Relaxed structures: Pt

The crystal structure of Pt was changed from fcc to bcc or hcp. The composition was held, and the atoms and the lattice relaxed within each structure's symmetry.

Pt (Im-3m), unstable to distortion according to a learned potential, relaxed in MS2 (GPAW):
{"group": "Im-3m", "cell": {"a": 3.114}, "sites": [["Pt", "2a", 0, 0, 0]]}

Pt (P63/mmc), relaxed in MS2 (GPAW):
{"group": "P6_3/mmc", "cell": {"a": 2.714, "c": 4.713}, "sites": [["Pt", "2c", "1/3", "2/3", 0.25]]}
